Relaxed structures: YTiIr2Al

In YTiIr2Al, every Ti atom was replaced by V, Mn, Zr or Hf. Each began in the structure of YTiIr2Al, and the atoms and the lattice relaxed within its symmetry.

YTiIr2Al (I-4m2), relaxed in BEEF-vdW (VASP):
{"group": "I-4m2", "cell": {"a": 4.028, "c": 11.544}, "sites": [["Al", "2d", 0, 0.5, 0.75], ["Ir", "4e", 0, 0, 0.3852], ["Ti", "2c", 0, 0.5, 0.25], ["Y", "2a", 0, 0, 0]]}

YTiIr2Al (I-4m2), relaxed in AM05 (VASP):
{"group": "I-4m2", "cell": {"a": 3.989, "c": 11.331}, "sites": [["Al", "2d", 0, 0.5, 0.75], ["Ir", "4e", 0, 0, 0.3859], ["Ti", "2c", 0, 0.5, 0.25], ["Y", "2a", 0, 0, 0]]}

YTiIr2Al (I-4m2), relaxed in r2SCAN+rVV10 (our DFT code):
{"group": "I-4m2", "cell": {"a": 4.007, "c": 11.375}, "sites": [["Al", "2d", 0, 0.5, 0.75], ["Ir", "4e", 0, 0, 0.3854], ["Ti", "2c", 0, 0.5, 0.25], ["Y", "2a", 0, 0, 0]]}

YTiIr2Al (I-4m2), relaxed in HSEsol (our DFT code):
{"group": "I-4m2", "cell": {"a": 3.968, "c": 11.38}, "sites": [["Al", "2d", 0, 0.5, 0.75], ["Ir", "4e", 0, 0, 0.3855], ["Ti", "2c", 0, 0.5, 0.25], ["Y", "2a", 0, 0, 0]]}

YTiIr2Al (I-4m2), relaxed in HSE06 (our DFT code):
{"group": "I-4m2", "cell": {"a": 3.997, "c": 11.452}, "sites": [["Al", "2d", 0, 0.5, 0.75], ["Ir", "4e", 0, 0, 0.3853], ["Ti", "2c", 0, 0.5, 0.25], ["Y", "2a", 0, 0, 0]]}

YTiIr2Al (I-4m2), relaxed in optB88-vdW (CP2K):
{"group": "I-4m2", "cell": {"a": 4.025, "c": 11.47}, "sites": [["Al", "2d", 0, 0.5, 0.75], ["Ir", "4e", 0, 0, 0.3853], ["Ti", "2c", 0, 0.5, 0.25], ["Y", "2a", 0, 0, 0]]}

YVIr2Al (I-4m2), relaxed in PBEsol (our DFT code):
{"group": "I-4m2", "cell": {"a": 4.011, "c": 10.877}, "sites": [["Al", "2d", 0, 0.5, 0.75], ["Ir", "4e", 0, 0, 0.3838], ["V", "2c", 0, 0.5, 0.25], ["Y", "2a", 0, 0, 0]]}

YVIr2Al (I-4m2), relaxed in BEEF-vdW (VASP):
{"group": "I-4m2", "cell": {"a": 4.048, "c": 11.063}, "sites": [["Al", "2d", 0, 0.5, 0.75], ["Ir", "4e", 0, 0, 0.3835], ["V", "2c", 0, 0.5, 0.25], ["Y", "2a", 0, 0, 0]]}

YVIr2Al (I-4m2), relaxed in AM05 (VASP):
{"group": "I-4m2", "cell": {"a": 4.006, "c": 10.877}, "sites": [["Al", "2d", 0, 0.5, 0.75], ["Ir", "4e", 0, 0, 0.3841], ["V", "2c", 0, 0.5, 0.25], ["Y", "2a", 0, 0, 0]]}

YVIr2Al (I-4m2), relaxed in r2SCAN+rVV10 (our DFT code):
{"group": "I-4m2", "cell": {"a": 4.03, "c": 10.876}, "sites": [["Al", "2d", 0, 0.5, 0.75], ["Ir", "4e", 0, 0, 0.3833], ["V", "2c", 0, 0.5, 0.25], ["Y", "2a", 0, 0, 0]]}

YVIr2Al (I-4m2), relaxed in HSEsol (our DFT code):
{"group": "I-4m2", "cell": {"a": 4.0, "c": 10.811}, "sites": [["Al", "2d", 0, 0.5, 0.75], ["Ir", "4e", 0, 0, 0.3825], ["V", "2c", 0, 0.5, 0.25], ["Y", "2a", 0, 0, 0]]}

YVIr2Al (I-4m2), relaxed in HSE06 (our DFT code):
{"group": "I-4m2", "cell": {"a": 4.027, "c": 10.884}, "sites": [["Al", "2d", 0, 0.5, 0.75], ["Ir", "4e", 0, 0, 0.3823], ["V", "2c", 0, 0.5, 0.25], ["Y", "2a", 0, 0, 0]]}

YMnIr2Al (I-4m2), spin-polarized, not the ground state, relaxed in PBEsol (our DFT code):
{"group": "I-4m2", "cell": {"a": 3.942, "c": 11.184}, "sites": [["Al", "2d", 0, 0.5, 0.75], ["Ir", "4e", 0, 0, 0.3866], ["Mn", "2c", 0, 0.5, 0.25], ["Y", "2a", 0, 0, 0]]}

YMnIr2Al (I-4m2), spin-polarized, not the ground state, relaxed in BEEF-vdW (VASP):
{"group": "I-4m2", "cell": {"a": 3.968, "c": 11.533}, "sites": [["Al", "2d", 0, 0.5, 0.75], ["Ir", "4e", 0, 0, 0.3874], ["Mn", "2c", 0, 0.5, 0.25], ["Y", "2a", 0, 0, 0]]}

YMnIr2Al (I-4m2), spin-polarized, not the ground state, relaxed in AM05 (VASP):
{"group": "I-4m2", "cell": {"a": 3.932, "c": 11.22}, "sites": [["Al", "2d", 0, 0.5, 0.75], ["Ir", "4e", 0, 0, 0.3871], ["Mn", "2c", 0, 0.5, 0.25], ["Y", "2a", 0, 0, 0]]}

YMnIr2Al (I-4m2), spin-polarized, not the ground state, relaxed in r2SCAN+rVV10 (our DFT code):
{"group": "I-4m2", "cell": {"a": 3.96, "c": 11.348}, "sites": [["Al", "2d", 0, 0.5, 0.75], ["Ir", "4e", 0, 0, 0.388], ["Mn", "2c", 0, 0.5, 0.25], ["Y", "2a", 0, 0, 0]]}

YMnIr2Al (I-4m2), spin-polarized, not the ground state, relaxed in HSEsol (our DFT code):
{"group": "I-4m2", "cell": {"a": 3.934, "c": 11.432}, "sites": [["Al", "2d", 0, 0.5, 0.75], ["Ir", "4e", 0, 0, 0.3889], ["Mn", "2c", 0, 0.5, 0.25], ["Y", "2a", 0, 0, 0]]}

YMnIr2Al (I-4m2), spin-polarized, not the ground state, relaxed in HSE06 (our DFT code):
{"group": "I-4m2", "cell": {"a": 3.972, "c": 11.492}, "sites": [["Al", "2d", 0, 0.5, 0.75], ["Ir", "4e", 0, 0, 0.389], ["Mn", "2c", 0, 0.5, 0.25], ["Y", "2a", 0, 0, 0]]}

YZrIr2Al (I-4m2), relaxed in PBEsol (our DFT code):
{"group": "I-4m2", "cell": {"a": 4.097, "c": 11.602}, "sites": [["Al", "2d", 0, 0.5, 0.75], ["Ir", "4e", 0, 0, 0.3896], ["Y", "2a", 0, 0, 0], ["Zr", "2c", 0, 0.5, 0.25]]}

YZrIr2Al (I-4m2), relaxed in BEEF-vdW (VASP):
{"group": "I-4m2", "cell": {"a": 4.134, "c": 11.818}, "sites": [["Al", "2d", 0, 0.5, 0.75], ["Ir", "4e", 0, 0, 0.3893], ["Y", "2a", 0, 0, 0], ["Zr", "2c", 0, 0.5, 0.25]]}

YZrIr2Al (I-4m2), relaxed in AM05 (VASP):
{"group": "I-4m2", "cell": {"a": 4.093, "c": 11.599}, "sites": [["Al", "2d", 0, 0.5, 0.75], ["Ir", "4e", 0, 0, 0.3898], ["Y", "2a", 0, 0, 0], ["Zr", "2c", 0, 0.5, 0.25]]}

YZrIr2Al (I-4m2), relaxed in r2SCAN+rVV10 (our DFT code):
{"group": "I-4m2", "cell": {"a": 4.116, "c": 11.634}, "sites": [["Al", "2d", 0, 0.5, 0.75], ["Ir", "4e", 0, 0, 0.3895], ["Y", "2a", 0, 0, 0], ["Zr", "2c", 0, 0.5, 0.25]]}

YZrIr2Al (I-4m2), relaxed in HSEsol (our DFT code):
{"group": "I-4m2", "cell": {"a": 4.079, "c": 11.636}, "sites": [["Al", "2d", 0, 0.5, 0.75], ["Ir", "4e", 0, 0, 0.3895], ["Y", "2a", 0, 0, 0], ["Zr", "2c", 0, 0.5, 0.25]]}

YZrIr2Al (I-4m2), relaxed in HSE06 (our DFT code):
{"group": "I-4m2", "cell": {"a": 4.107, "c": 11.714}, "sites": [["Al", "2d", 0, 0.5, 0.75], ["Ir", "4e", 0, 0, 0.3894], ["Y", "2a", 0, 0, 0], ["Zr", "2c", 0, 0.5, 0.25]]}

YHfIr2Al (I-4m2), relaxed in PBEsol (our DFT code):
{"group": "I-4m2", "cell": {"a": 4.083, "c": 11.594}, "sites": [["Al", "2d", 0, 0.5, 0.75], ["Hf", "2c", 0, 0.5, 0.25], ["Ir", "4e", 0, 0, 0.3889], ["Y", "2a", 0, 0, 0]]}

YHfIr2Al (I-4m2), relaxed in BEEF-vdW (VASP):
{"group": "I-4m2", "cell": {"a": 4.117, "c": 11.808}, "sites": [["Al", "2d", 0, 0.5, 0.75], ["Hf", "2c", 0, 0.5, 0.25], ["Ir", "4e", 0, 0, 0.3882], ["Y", "2a", 0, 0, 0]]}

YHfIr2Al (I-4m2), relaxed in AM05 (VASP):
{"group": "I-4m2", "cell": {"a": 4.077, "c": 11.576}, "sites": [["Al", "2d", 0, 0.5, 0.75], ["Hf", "2c", 0, 0.5, 0.25], ["Ir", "4e", 0, 0, 0.3888], ["Y", "2a", 0, 0, 0]]}

YHfIr2Al (I-4m2), relaxed in r2SCAN+rVV10 (our DFT code):
{"group": "I-4m2", "cell": {"a": 4.095, "c": 11.632}, "sites": [["Al", "2d", 0, 0.5, 0.75], ["Hf", "2c", 0, 0.5, 0.25], ["Ir", "4e", 0, 0, 0.3887], ["Y", "2a", 0, 0, 0]]}

YHfIr2Al (I-4m2), relaxed in HSEsol (our DFT code):
{"group": "I-4m2", "cell": {"a": 4.065, "c": 11.638}, "sites": [["Al", "2d", 0, 0.5, 0.75], ["Hf", "2c", 0, 0.5, 0.25], ["Ir", "4e", 0, 0, 0.389], ["Y", "2a", 0, 0, 0]]}

YHfIr2Al (I-4m2), relaxed in HSE06 (our DFT code):
{"group": "I-4m2", "cell": {"a": 4.095, "c": 11.719}, "sites": [["Al", "2d", 0, 0.5, 0.75], ["Hf", "2c", 0, 0.5, 0.25], ["Ir", "4e", 0, 0, 0.3889], ["Y", "2a", 0, 0, 0]]}

YHfIr2Al (I-4m2), relaxed in optB88-vdW (CP2K):
{"group": "I-4m2", "cell": {"a": 4.112, "c": 11.733}, "sites": [["Al", "2d", 0, 0.5, 0.75], ["Hf", "2c", 0, 0.5, 0.25], ["Ir", "4e", 0, 0, 0.3882], ["Y", "2a", 0, 0, 0]]}

YHfIr2Al (I-4m2), held on the lattice of YTiIr2Al, relaxed in r2SCAN (our DFT code):
{"group": "I-4m2", "cell": {"a": 4.02, "c": 11.394}, "sites": [["Al", "2d", 0, 0.5, 0.75], ["Hf", "2c", 0, 0.5, 0.25], ["Ir", "4e", 0, 0, 0.3891], ["Y", "2a", 0, 0, 0]]}

YHfIr2Al (I-4m2), held on the lattice of YTiIr2Al, relaxed in PBEsol (our DFT code):
{"group": "I-4m2", "cell": {"a": 3.993, "c": 11.338}, "sites": [["Al", "2d", 0, 0.5, 0.75], ["Hf", "2c", 0, 0.5, 0.25], ["Ir", "4e", 0, 0, 0.3895], ["Y", "2a", 0, 0, 0]]}

YHfIr2Al (I-4m2), held on the lattice of YTiIr2Al, relaxed in BEEF-vdW (VASP):
{"group": "I-4m2", "cell": {"a": 4.028, "c": 11.543}, "sites": [["Al", "2d", 0, 0.5, 0.75], ["Hf", "2c", 0, 0.5, 0.25], ["Ir", "4e", 0, 0, 0.3891], ["Y", "2a", 0, 0, 0]]}

YHfIr2Al (I-4m2), held on the lattice of YTiIr2Al, relaxed in AM05 (VASP):
{"group": "I-4m2", "cell": {"a": 3.989, "c": 11.331}, "sites": [["Al", "2d", 0, 0.5, 0.75], ["Hf", "2c", 0, 0.5, 0.25], ["Ir", "4e", 0, 0, 0.3894], ["Y", "2a", 0, 0, 0]]}

YHfIr2Al (I-4m2), held on the lattice of YTiIr2Al, relaxed in r2SCAN+rVV10 (our DFT code):
{"group": "I-4m2", "cell": {"a": 4.007, "c": 11.375}, "sites": [["Al", "2d", 0, 0.5, 0.75], ["Hf", "2c", 0, 0.5, 0.25], ["Ir", "4e", 0, 0, 0.3892], ["Y", "2a", 0, 0, 0]]}

YHfIr2Al (I-4m2), held on the lattice of YTiIr2Al, relaxed in HSEsol (our DFT code):
{"group": "I-4m2", "cell": {"a": 3.968, "c": 11.382}, "sites": [["Al", "2d", 0, 0.5, 0.75], ["Hf", "2c", 0, 0.5, 0.25], ["Ir", "4e", 0, 0, 0.3896], ["Y", "2a", 0, 0, 0]]}

YHfIr2Al (I-4m2), held on the lattice of YTiIr2Al, relaxed in HSE06 (our DFT code):
{"group": "I-4m2", "cell": {"a": 3.997, "c": 11.451}, "sites": [["Al", "2d", 0, 0.5, 0.75], ["Hf", "2c", 0, 0.5, 0.25], ["Ir", "4e", 0, 0, 0.3896], ["Y", "2a", 0, 0, 0]]}
